Relaxed structures: Ge3Si

One point defect at a time was put into Ge3Si: Si vacancy; Ge vacancy (site 2 of 3); Si-on-Ge antisite (site 3 of 3). The perfect cell has 32 atoms. Its lattice was held, and the atoms relaxed.

Ge3Si (Pmc21), relaxed in r2SCAN (VASP):
{"group": "Pmc2_1", "cell": {"a": 3.95, "b": 6.835, "c": 6.523}, "sites": [["Ge", "2a", 0, 0.3378, 0.0671], ["Ge", "2b", 0.5, 0.1679, 0.9368], ["Ge", "2b", 0.5, 0.1712, 0.5589], ["Si", "2a", 0, 0.3345, 0.4372]]}

A neutral Si vacancy in Ge3Si (Pmc21), 32-atom cell, relaxed in r2SCAN (VASP):
31
Lattice="0 6.8345 6.5229 0 -6.8345 6.5229 7.9001 0 -6.5229" pbc="T T T"
Ge 5.975 1.157 -3.64
Ge 5.931 -1.18 -2.89
Ge 1.909 -1.223 -0.404
Ge 5.967 -1.046 -0.418
Si 3.934 2.3 -0.428
Ge 6.059 1.358 0.295
Ge 3.977 -2.265 0.42
Ge 1.956 1.13 0.418
Si 0 -2.309 2.818
Si 3.961 -2.281 2.841
Ge 5.945 1.155 2.785
Si 3.939 4.554 2.841
Ge 1.925 1.157 2.883
Ge 1.969 -1.18 3.633
Ge 5.946 -1.171 3.638
Ge 3.945 -4.533 3.674
Ge 3.955 2.301 3.674
Ge 0 2.262 3.996
Si 0 -4.543 6.13
Ge 5.991 -1.223 6.119
Ge 1.933 -1.046 6.105
Si 3.966 2.3 6.095
Ge 1.842 1.358 6.818
Ge 3.923 -2.265 6.943
Ge 5.944 1.13 6.941
Ge 0 4.195 6.922
Ge 0 -2.295 6.989
Ge 1.955 1.155 9.308
Si 0 -2.374 9.428
Ge 1.954 -1.171 10.161
Ge 0 2.306 10.251

A neutral Si vacancy in Ge3Si (Pmc21), 32-atom cell, relaxed in PBEsol (GPAW):
31
Lattice="0 6.8502 6.5305 0 -6.8502 6.5305 7.919 0 -6.5305" pbc="T T T"
Ge 6.007 1.171 -3.619
Ge 5.954 -1.189 -2.898
Ge 5.988 -1.03 -0.414
Si 3.95 2.296 -0.418
Ge 6.154 1.418 0.245
Ge 3.989 -2.265 0.413
Ge 1.954 1.131 0.431
Si 0 -2.327 2.787
Si 3.973 -2.287 2.844
Ge 5.968 1.158 2.756
Si 3.946 4.563 2.844
Ge 1.912 1.171 2.911
Ge 1.965 -1.189 3.633
Ge 5.964 -1.167 3.643
Ge 3.945 -4.551 3.679
Ge 3.974 2.299 3.679
Ge 0 2.27 4.12
Si 0 -4.547 6.137
Ge 6.024 -1.232 6.133
Ge 1.931 -1.03 6.116
Si 3.969 2.296 6.113
Ge 1.895 5.618 6.133
Ge 1.765 1.418 6.776
Ge 3.93 -2.265 6.943
Ge 0 4.1 6.88
Ge 0 -2.296 7.01
Ge 5.965 1.131 6.962
Ge 1.951 1.158 9.286
Si 0 -2.403 9.459
Ge 1.955 -1.167 10.173
Ge 0 2.309 10.259

A neutral Si-on-Ge antisite (site 3 of 3) in Ge3Si (Pmc21), 32-atom cell, relaxed in r2SCAN (VASP):
32
Lattice="0 6.8345 6.5229 0 -6.8345 6.5229 7.9001 0 -6.5229" pbc="T T T"
Ge 5.954 1.169 -3.658
Ge 5.932 -1.162 -2.877
Ge 5.927 -1.151 -0.41
Ge 1.975 -1.144 -0.41
Si 3.947 2.285 -0.407
Ge 3.949 -2.308 0.439
Ge 1.971 1.173 0.394
Ge 5.929 1.17 0.373
Si 0 -2.289 2.845
Ge 5.927 1.142 2.841
Si 3.945 -2.281 2.855
Ge 1.946 1.169 2.865
Si 3.955 4.553 2.855
Ge 1.968 -1.162 3.646
Ge 5.928 -1.176 3.646
Ge 3.949 -4.526 3.699
Si 0 2.308 3.696
Ge 3.951 2.308 3.699
Si 0 -4.549 6.11
Ge 1.973 -1.151 6.113
Ge 5.925 -1.144 6.113
Si 0 2.286 6.075
Si 3.953 2.285 6.116
Ge 1.971 1.17 6.896
Ge 5.929 1.173 6.917
Ge 0 -2.315 6.97
Ge 3.951 -2.308 6.962
Ge 0 4.521 6.952
Si 0 -2.32 9.389
Ge 1.973 1.142 9.364
Ge 1.972 -1.176 10.169
Ge 0 2.307 10.22

A neutral Si-on-Ge antisite (site 3 of 3) in Ge3Si (Pmc21), 32-atom cell, relaxed in PBEsol (GPAW):
32
Lattice="0 6.8502 6.5305 0 -6.8502 6.5305 7.919 0 -6.5305" pbc="T T T"
Ge 5.969 1.172 -3.661
Ge 5.948 -1.163 -2.881
Ge 5.942 -1.154 -0.41
Ge 1.98 -1.146 -0.41
Si 3.956 2.29 -0.406
Ge 3.958 -2.312 0.439
Ge 1.975 1.175 0.395
Ge 5.944 1.173 0.373
Si 0 -2.294 2.848
Ge 5.942 1.144 2.844
Si 3.954 -2.286 2.859
Ge 1.95 1.172 2.869
Si 3.965 4.564 2.859
Ge 1.971 -1.163 3.649
Ge 3.958 -4.538 3.703
Ge 5.942 -1.179 3.65
Si 0 2.315 3.7
Ge 3.961 2.312 3.703
Si 0 -4.56 6.119
Ge 1.977 -1.154 6.121
Ge 5.939 -1.146 6.121
Si 0 2.292 6.079
Si 3.963 2.29 6.125
Ge 1.975 1.173 6.903
Ge 5.944 1.175 6.926
Ge 0 -2.319 6.978
Ge 3.961 -2.312 6.969
Ge 0 4.532 6.957
Si 0 -2.328 9.403
Ge 1.977 1.144 9.375
Ge 1.977 -1.179 10.181
Ge 0 2.311 10.231
